Relaxed structures: InGaSb2

A uniaxial stress strained InGaSb2 along [11-20]. Positive strain is tensile. Indices refer to the conventional cell of the ordered crystal (R3m). On the cubic axes of the simpler crystal in which Ga and In aren't told apart, [11-20] is of the type <110>. The atoms and the rest of the lattice relaxed, so that the only stress is the imposed one.

InGaSb2 (R3m), -2% uniaxial strain along [11-20], relaxed in PBEsol:
{"group": "Cm", "cell": {"a": 7.792, "b": 4.377, "c": 7.802, "beta": 109.9}, "sites": [["Ga", "2a", 0.0009, 0, 0.0003], ["In", "2a", 0.0004, 0.5, 0.4968], ["Sb", "2a", 0.37, 0, 0.113], ["Sb", "2a", 0.3786, 0.5, 0.6399]]}

InGaSb2 (R3m), -1% uniaxial strain along [11-20], relaxed in PBEsol:
{"group": "Cm", "cell": {"a": 7.765, "b": 4.422, "c": 7.777, "beta": 109.67}, "sites": [["Ga", "2a", 0.0006, 0, 0.0005], ["In", "2a", 0.4999, 0, 0.4975], ["Sb", "2a", 0.3705, 0, 0.1128], ["Sb", "2a", 0.379, 0.5, 0.6393]]}

InGaSb2 (R3m), +1% uniaxial strain along [11-20], relaxed in PBEsol:
{"group": "Cm", "cell": {"a": 7.706, "b": 4.511, "c": 7.726, "beta": 109.17}, "sites": [["Ga", "2a", 0.4997, 0.5, 0.0011], ["In", "2a", 0.4989, 0, 0.4984], ["Sb", "2a", 0.3709, 0, 0.1122], ["Sb", "2a", 0.3804, 0.5, 0.6384]]}

InGaSb2 (R3m), +2% uniaxial strain along [11-20], relaxed in PBEsol:
{"group": "Cm", "cell": {"a": 7.678, "b": 4.556, "c": 7.7, "beta": 108.91}, "sites": [["Ga", "2a", 0.4994, 0.5, 0.0015], ["In", "2a", 0.4984, 0, 0.4988], ["Sb", "2a", 0.3711, 0, 0.1117], ["Sb", "2a", 0.381, 0.5, 0.638]]}

InGaSb2 (R3m), +2% uniaxial strain along [11-20], other dimensions held, relaxed in PBEsol:
{"group": "Cm", "cell": {"a": 7.736, "b": 4.556, "c": 7.752, "beta": 109.43}, "sites": [["Ga", "2a", 0.4995, 0.5, 0.0013], ["In", "2a", 0.4985, 0, 0.499], ["Sb", "2a", 0.3712, 0, 0.1119], ["Sb", "2a", 0.3808, 0.5, 0.6379]]}
